Relaxed structures: Cs2SiBrI5

In Cs2SiBrI5, every Cs atom was replaced by Na, K, Rb or Tl. Each began in the structure of Cs2SiBrI5, and the atoms and the lattice relaxed within its symmetry.

Cs2SiBrI5 (I4mm), relaxed in PBEsol (our DFT code):
{"group": "I4mm", "cell": {"a": 7.946, "c": 11.207}, "sites": [["Br", "2a", 0, 0, 0.7817], ["Cs", "4b", 0, 0.5, 0.2487], ["I", "2a", 0, 0, 0.2351], ["I", "8c", 0.2376, 0.2376, 0.9974], ["Si", "2a", 0, 0, 0.9962]]}

Cs2SiBrI5 (I4mm), relaxed in LDA (VASP):
{"group": "I4mm", "cell": {"a": 7.748, "c": 10.951}, "sites": [["Br", "2a", 0, 0, 0.7767], ["Cs", "4b", 0, 0.5, 0.2486], ["I", "2a", 0, 0, 0.2398], ["I", "8c", 0.2427, 0.2427, 0.9975], ["Si", "2a", 0, 0, 0.9963]]}

Cs2SiBrI5 (I4mm), relaxed in PBE (SIESTA):
{"group": "I4mm", "cell": {"a": 8.186, "c": 11.568}, "sites": [["Br", "2a", 0, 0, 0.784], ["Cs", "4b", 0, 0.5, 0.249], ["I", "2a", 0, 0, 0.2325], ["I", "8c", 0.2352, 0.2352, 0.9974], ["Si", "2a", 0, 0, 0.996]]}

Na2SiBrI5 (I4mm), unstable to distortion according to a learned potential, relaxed in LDA (VASP):
{"group": "I4mm", "cell": {"a": 7.757, "c": 10.544}, "sites": [["Br", "2a", 0, 0, 0.7509], ["I", "2a", 0, 0, 0.2234], ["I", "8c", 0.243, 0.243, 0.9762], ["Na", "4b", 0, 0.5, 0.323], ["Si", "2a", 0, 0, 0.9748]]}

Na2SiBrI5 (I4mm), unstable to distortion according to a learned potential, relaxed in r2SCAN (our DFT code):
{"group": "I4mm", "cell": {"a": 8.044, "c": 11.317}, "sites": [["Br", "2a", 0, 0, 0.7615], ["I", "2a", 0, 0, 0.2047], ["I", "8c", 0.2384, 0.2384, 0.9716], ["Na", "4b", 0, 0.5, 0.3383], ["Si", "2a", 0, 0, 0.9706]]}

K2SiBrI5 (I4mm), unstable to distortion according to a learned potential, relaxed in LDA (VASP):
{"group": "I4mm", "cell": {"a": 7.753, "c": 10.262}, "sites": [["Br", "2a", 0, 0, 0.7634], ["I", "2a", 0, 0, 0.2518], ["I", "8c", 0.2418, 0.2418, 0.9975], ["K", "4b", 0, 0.5, 0.2495], ["Si", "2a", 0, 0, 0.9955]]}

K2SiBrI5 (I4mm), unstable to distortion according to a learned potential, relaxed in r2SCAN (our DFT code):
{"group": "I4mm", "cell": {"a": 8.027, "c": 10.801}, "sites": [["Br", "2a", 0, 0, 0.7734], ["I", "2a", 0, 0, 0.2422], ["I", "8c", 0.2369, 0.2369, 0.9971], ["K", "4b", 0, 0.5, 0.2502], ["Si", "2a", 0, 0, 0.9955]]}

Rb2SiBrI5 (I4mm), relaxed in LDA (VASP):
{"group": "I4mm", "cell": {"a": 7.712, "c": 10.624}, "sites": [["Br", "2a", 0, 0, 0.7706], ["I", "2a", 0, 0, 0.245], ["I", "8c", 0.2433, 0.2433, 0.9977], ["Rb", "4b", 0, 0.5, 0.2489], ["Si", "2a", 0, 0, 0.996]]}

Tl2SiBrI5 (I4mm), unstable to distortion according to a learned potential, relaxed in LDA (VASP):
{"group": "I4mm", "cell": {"a": 7.564, "c": 10.171}, "sites": [["Br", "2a", 0, 0, 0.7558], ["I", "2a", 0, 0, 0.2468], ["I", "8c", 0.2473, 0.2473, 0.9934], ["Si", "2a", 0, 0, 0.9893], ["Tl", "4b", 0, 0.5, 0.2672]]}

Tl2SiBrI5 (I4mm), unstable to distortion according to a learned potential, relaxed in r2SCAN (our DFT code):
{"group": "I4mm", "cell": {"a": 7.897, "c": 10.757}, "sites": [["Br", "2a", 0, 0, 0.7661], ["I", "2a", 0, 0, 0.2354], ["I", "8c", 0.2405, 0.2405, 0.9908], ["Si", "2a", 0, 0, 0.9879], ["Tl", "4b", 0, 0.5, 0.2738]]}

Tl2SiBrI5 (I4mm), unstable to distortion according to a learned potential, relaxed in PBE (SIESTA):
{"group": "I4mm", "cell": {"a": 7.946, "c": 10.887}, "sites": [["Br", "2a", 0, 0, 0.7659], ["I", "2a", 0, 0, 0.2375], ["I", "8c", 0.2416, 0.2416, 0.9918], ["Si", "2a", 0, 0, 0.9888], ["Tl", "4b", 0, 0.5, 0.2702]]}

Tl2SiBrI5 (I4mm), held on the lattice of Cs2SiBrI5, relaxed in PBEsol (our DFT code):
{"group": "I4mm", "cell": {"a": 7.947, "c": 11.207}, "sites": [["Br", "2a", 0, 0, 0.7691], ["I", "2a", 0, 0, 0.2176], ["I", "8c", 0.2393, 0.2393, 0.9825], ["Si", "2a", 0, 0, 0.9804], ["Tl", "4b", 0, 0.5, 0.3014]]}

Tl2SiBrI5 (I4mm), held on the lattice of Cs2SiBrI5, relaxed in LDA (VASP):
{"group": "I4mm", "cell": {"a": 7.749, "c": 10.95}, "sites": [["Br", "2a", 0, 0, 0.7649], ["I", "2a", 0, 0, 0.2247], ["I", "8c", 0.2444, 0.2444, 0.9844], ["Si", "2a", 0, 0, 0.9818], ["Tl", "4b", 0, 0.5, 0.2955]]}

Tl2SiBrI5 (I4mm), held on the lattice of Cs2SiBrI5, relaxed in r2SCAN (our DFT code):
{"group": "I4mm", "cell": {"a": 8.141, "c": 11.448}, "sites": [["Br", "2a", 0, 0, 0.7733], ["I", "2a", 0, 0, 0.2151], ["I", "8c", 0.2357, 0.2357, 0.9829], ["Si", "2a", 0, 0, 0.981], ["Tl", "4b", 0, 0.5, 0.2995]]}
